Trigonal Sc3PtZn2 from first principles

The starting structure is a calculated one from the Alexandria database (agm005707009).

How was it computed?
We optimised the atoms and lattice with plane-wave r2SCAN, keeping the symmetry. For comparison we relaxed it with the hybrid HSE06.

Computing times, on virtual CPUs of a shared AMD EPYC server
Method | k-points | One run
r2SCAN | 9×9×6 | 40 s on 1 CPU
r2SCAN+D3(BJ)-ATM | 9×9×6 | 24 s on 1 CPU
HSE06 | 7×7×5 | 36 s on 4 CPUs
One run is the wall time to compute the 6-atom cell from scratch, at fixed geometry with those k-points, plus any analysis of its bands, orbitals and charges, which differs between methods.

The plasma energy is the unscreened one, from the bands' slopes on the Fermi surface, which was sampled on a fine grid of its own, and not on the k-mesh. It is not the plasmon's energy, which is shifted by transitions between bands. Among metals that have been measured, Drude fits to optical data mostly come within 10% of such values for simple and noble metals. They are up to about 40% lower for transition metals and their compounds, and lower still for strongly correlated ones. The mean over directions is a root mean square. Spin-orbit coupling can matter with Pt: in tests on metals with 5d elements, it lowered the plasma energy by 5% typically and 17% at most. The resistivity is only the part that phonons cause in a perfect, ordered crystal, by the Boltzmann equation with harmonic phonons and no thermal expansion. In tests, half of 74 compounds measured 1.1 to 2 times r2SCAN's value, or 1.2 to 2.1 times PBEsol's, in part from their defects. A quarter measured more, carbides often several times as much, and a few about a third less than was computed. Spin-orbit coupling is left out, and can matter with Pt: in tests with Ta, W, Re, Ir and Pt, leaving it out put the resistivity 4 to 36% low. The mean over directions is the inverse of the mean conductivity, and is near a polycrystal's value. HSE06 tends to make a metal's bands too wide and its moments too large, so a GGA is often nearer to measurement.

Where are the atoms?
data_Sc3PtZn2
_symmetry_space_group_name_H-M 'P-3m1'
_symmetry_Int_Tables_number 164
_cell_length_a 4.671
_cell_length_b 4.671
_cell_length_c 5.734
_cell_angle_alpha 90
_cell_angle_beta 90
_cell_angle_gamma 120
loop_
_atom_site_label
_atom_site_fract_x
_atom_site_fract_y
_atom_site_fract_z
Sc1 0 0 0
Sc2 0.3333 0.6667 0.3412
Zn1 0.6667 0.3333 0.152
Pt1 0 0 0.5

What is known of its stability?
At 0 K, r2SCAN finds no imaginary vibration in a supercell of 108 atoms.

What does the calculation predict?
Formation energy (eV/atom): r2SCAN gives −0.757, HSE06 gives −0.770
Volume per atom (Å³): r2SCAN gives 18.06, HSE06 gives 18.28
Resistivity from phonons at 300 K (mean over directions), in μΩ cm: r2SCAN gives 41.7
Drude plasma energy (mean over directions), in eV: r2SCAN gives 4.10

It has no band gap in r2SCAN. It has none in HSE06 either.